Relaxed structures: ScTiAg4

In ScTiAg4, one Ag atom in 16 (next to 5 Ag, 4 Sc and 1 Ti) was replaced by Pd or Pt. All runs used one cell of 24 atoms, in which the atoms and the lattice relaxed.

ScTiAg4 (P4/mmm), spin-polarized, relaxed in HISS (doubtful):
{"group": "P4/mmm", "cell": {"a": 3.483, "c": 8.982}, "sites": [["Ag", "2g", 0, 0, 0.3365], ["Ag", "2h", 0.5, 0.5, 0.1705], ["Sc", "1a", 0, 0, 0], ["Ti", "1d", 0.5, 0.5, 0.5]]}

ScTiAg4 (P4/mmm), spin-polarized, relaxed in HSE06:
{"group": "P4/mmm", "cell": {"a": 3.474, "c": 8.945}, "sites": [["Ag", "2g", 0, 0, 0.3373], ["Ag", "2h", 0.5, 0.5, 0.1714], ["Sc", "1a", 0, 0, 0], ["Ti", "1d", 0.5, 0.5, 0.5]]}

Pd substituting for Ag (next to 5 Ag, 4 Sc and 1 Ti) in ScTiAg4 (P4/mmm), 1 in 16, spin-polarized, relaxed in r2SCAN:
{"group": "I4mm", "cell": {"a": 6.908, "c": 17.714}, "sites": [["Ag", "2a", 0, 0, 0.1616], ["Ag", "2a", 0, 0, 0.666], ["Ag", "2a", 0, 0, 0.8356], ["Ag", "4b", 0, 0.5, 0.1646], ["Ag", "4b", 0, 0.5, 0.337], ["Ag", "8c", 0.2478, 0.2478, 0.5812], ["Ag", "8c", 0.2487, 0.2487, 0.4186], ["Pd", "2a", 0, 0, 0.3301], ["Sc", "8c", 0.2451, 0.2451, 0.2519], ["Ti", "2a", 0, 0, 0.4968], ["Ti", "2a", 0, 0, 0.9995], ["Ti", "4b", 0, 0.5, 0.0002]]}

Pd substituting for Ag (next to 5 Ag, 4 Sc and 1 Ti) in ScTiAg4 (P4/mmm), 1 in 16, spin-polarized, relaxed in PBEsol:
{"group": "I4mm", "cell": {"a": 6.861, "c": 17.428}, "sites": [["Ag", "2a", 0, 0, 0.1616], ["Ag", "2a", 0, 0, 0.6656], ["Ag", "2a", 0, 0, 0.8356], ["Ag", "4b", 0, 0.5, 0.1644], ["Ag", "4b", 0, 0.5, 0.337], ["Ag", "8c", 0.2479, 0.2479, 0.5809], ["Ag", "8c", 0.2493, 0.2493, 0.4189], ["Pd", "2a", 0, 0, 0.3315], ["Sc", "8c", 0.2452, 0.2452, 0.2516], ["Ti", "2a", 0, 0, 0.4967], ["Ti", "2a", 0, 0, 0.9996], ["Ti", "4b", 0, 0.5, 0.0003]]}

Pd substituting for Ag (next to 5 Ag, 4 Sc and 1 Ti) in ScTiAg4 (P4/mmm), 1 in 16, spin-polarized, relaxed in HISS:
{"group": "I4mm", "cell": {"a": 6.942, "c": 17.958}, "sites": [["Ag", "2a", 0, 0, 0.1622], ["Ag", "2a", 0, 0, 0.6669], ["Ag", "2a", 0, 0, 0.8349], ["Ag", "4b", 0, 0.5, 0.1654], ["Ag", "4b", 0, 0.5, 0.3364], ["Ag", "8c", 0.2478, 0.2478, 0.5816], ["Ag", "8c", 0.2487, 0.2487, 0.4181], ["Pd", "2a", 0, 0, 0.3285], ["Sc", "8c", 0.2445, 0.2445, 0.2522], ["Ti", "2a", 0, 0, 0.4964], ["Ti", "2a", 0, 0, 0.9995], ["Ti", "4b", 0, 0.5, 0.0001]]}

Pd substituting for Ag (next to 5 Ag, 4 Sc and 1 Ti) in ScTiAg4 (P4/mmm), 1 in 16, spin-polarized, relaxed in HSE06:
{"group": "I4mm", "cell": {"a": 6.928, "c": 17.866}, "sites": [["Ag", "2a", 0, 0, 0.1615], ["Ag", "2a", 0, 0, 0.667], ["Ag", "2a", 0, 0, 0.8357], ["Ag", "4b", 0, 0.5, 0.165], ["Ag", "4b", 0, 0.5, 0.3367], ["Ag", "8c", 0.2462, 0.2462, 0.5812], ["Ag", "8c", 0.2467, 0.2467, 0.4185], ["Pd", "2a", 0, 0, 0.3289], ["Sc", "8c", 0.2447, 0.2447, 0.2521], ["Ti", "2a", 0, 0, 0.4966], ["Ti", "2a", 0, 0, 0.9995], ["Ti", "4b", 0, 0.5, 0.0001]]}

Pt substituting for Ag (next to 5 Ag, 4 Sc and 1 Ti) in ScTiAg4 (P4/mmm), 1 in 16, spin-polarized, relaxed in r2SCAN:
{"group": "I4mm", "cell": {"a": 6.911, "c": 17.707}, "sites": [["Ag", "2a", 0, 0, 0.1595], ["Ag", "2a", 0, 0, 0.6665], ["Ag", "2a", 0, 0, 0.835], ["Ag", "4b", 0, 0.5, 0.1649], ["Ag", "4b", 0, 0.5, 0.3374], ["Ag", "8c", 0.2463, 0.2463, 0.5813], ["Ag", "8c", 0.2493, 0.2493, 0.9189], ["Pt", "2a", 0, 0, 0.3283], ["Sc", "8c", 0.2436, 0.2436, 0.2524], ["Ti", "2a", 0, 0, 0.4944], ["Ti", "2a", 0, 0, 0.9997], ["Ti", "4b", 0, 0.5, 0.0009]]}

Pt substituting for Ag (next to 5 Ag, 4 Sc and 1 Ti) in ScTiAg4 (P4/mmm), 1 in 16, spin-polarized, relaxed in PBEsol:
{"group": "I4mm", "cell": {"a": 6.863, "c": 17.425}, "sites": [["Ag", "2a", 0, 0, 0.1599], ["Ag", "2a", 0, 0, 0.666], ["Ag", "2a", 0, 0, 0.8351], ["Ag", "4b", 0, 0.5, 0.1646], ["Ag", "4b", 0, 0.5, 0.3374], ["Ag", "8c", 0.2468, 0.2468, 0.5809], ["Ag", "8c", 0.2493, 0.2493, 0.9192], ["Pt", "2a", 0, 0, 0.3298], ["Sc", "8c", 0.2439, 0.2439, 0.2521], ["Ti", "2a", 0, 0, 0.495], ["Ti", "2a", 0, 0, 0.9996], ["Ti", "4b", 0, 0.5, 0.0009]]}

Pt substituting for Ag (next to 5 Ag, 4 Sc and 1 Ti) in ScTiAg4 (P4/mmm), 1 in 16, spin-polarized, relaxed in HISS:
{"group": "I4mm", "cell": {"a": 6.944, "c": 17.94}, "sites": [["Ag", "2a", 0, 0, 0.1604], ["Ag", "2a", 0, 0, 0.6675], ["Ag", "2a", 0, 0, 0.8345], ["Ag", "4b", 0, 0.5, 0.1656], ["Ag", "4b", 0, 0.5, 0.3368], ["Ag", "8c", 0.2464, 0.2464, 0.5816], ["Ag", "8c", 0.2498, 0.2498, 0.9183], ["Pt", "2a", 0, 0, 0.3269], ["Sc", "8c", 0.2429, 0.2429, 0.2528], ["Ti", "2a", 0, 0, 0.4937], ["Ti", "2a", 0, 0, 0.9998], ["Ti", "4b", 0, 0.5, 0.0008]]}

Pt substituting for Ag (next to 5 Ag, 4 Sc and 1 Ti) in ScTiAg4 (P4/mmm), 1 in 16, spin-polarized, relaxed in HSE06:
{"group": "I4mm", "cell": {"a": 6.929, "c": 17.856}, "sites": [["Ag", "2a", 0, 0, 0.1598], ["Ag", "2a", 0, 0, 0.6674], ["Ag", "2a", 0, 0, 0.8353], ["Ag", "4b", 0, 0.5, 0.1652], ["Ag", "4b", 0, 0.5, 0.337], ["Ag", "8c", 0.245, 0.245, 0.5812], ["Ag", "8c", 0.2484, 0.2484, 0.4187], ["Pt", "2a", 0, 0, 0.3276], ["Sc", "8c", 0.2432, 0.2432, 0.2527], ["Ti", "2a", 0, 0, 0.4943], ["Ti", "2a", 0, 0, 0.9997], ["Ti", "4b", 0, 0.5, 0.0006]]}
